SnCdZnO3 (P-3m1)

SnCdZnO3 was built from MgCdZnO3 (P-3m1; itself made from MgZn2O3 by substitution) by replacing Mg by Sn.

How was it computed?
The geometry is from r2SCAN (our DFT code, 500 eV cutoff) under symmetry constraints. Values from the hybrid HSE06 (our DFT code) and PBEsol (our DFT code) follow a separate relaxation.

Computing times, on virtual CPUs of a shared AMD EPYC server
Method | k-points | One run
r2SCAN (our DFT code) | 11×11×2 | 52 s on 1 CPU
PBEsol (our DFT code) | 11×11×2 | 32 s on 1 CPU
r2SCAN+rVV10 (our DFT code) | 11×11×2 | 35 s on 1 CPU
HISS (our DFT code) | 10×10×2 | 40 s on 6 CPUs
HSE06 (our DFT code) | 10×10×2 | 42 s on 6 CPUs
HSE06 (VASP) | 10×10×2 | not given
One run is the wall time to compute the 12-atom cell from scratch, at fixed geometry with those k-points, plus any analysis of its bands, orbitals and charges, which differs between methods. HSE06 (VASP) takes its exact exchange from every second k-point along each axis.

A machine-learned potential finds that this structure, once disturbed, distorts and gains at least 137 meV per atom.

Where are the atoms?
The crystal is trigonal (P-3m1). Its primitive cell in POSCAR format:
SnCdZnO3
1.0
0 1.6347 -2.8314
0 1.6347 2.8314
16.6705 0 0
O Sn Zn Cd
6 2 2 2
Direct
0.3333 0.6667 0.0999
0.6667 0.3333 0.4016
0 0 0.2349
0.3333 0.6667 0.5984
0.6667 0.3333 0.9001
0 0 0.7651
0 0 0
0 0 0.5
0.6667 0.3333 0.1671
0.3333 0.6667 0.8329
0.3333 0.6667 0.3191
0.6667 0.3333 0.6809

What is known of its stability?
At 0 K, r2SCAN finds it unstable, with imaginary vibration at the zone centre (down to 119i cm⁻¹).

What does the calculation predict?
Property | r2SCAN | HSE06 | PBEsol
Band gap (eV) | 0.02 | 0.47 | 0.00
Formation energy (eV/atom) | −1.090 | −0.924 | −1.028
Volume per atom (Å³) | 12.86 | 12.89 | 12.73
Bulk modulus (GPa) | n/a | n/a | 138

The hybrid HISS in our DFT code disagrees on the band gap, giving 1.09 eV. VdW-DF2 in the program VASP disagrees on the volume per atom, giving 14.40 Å³.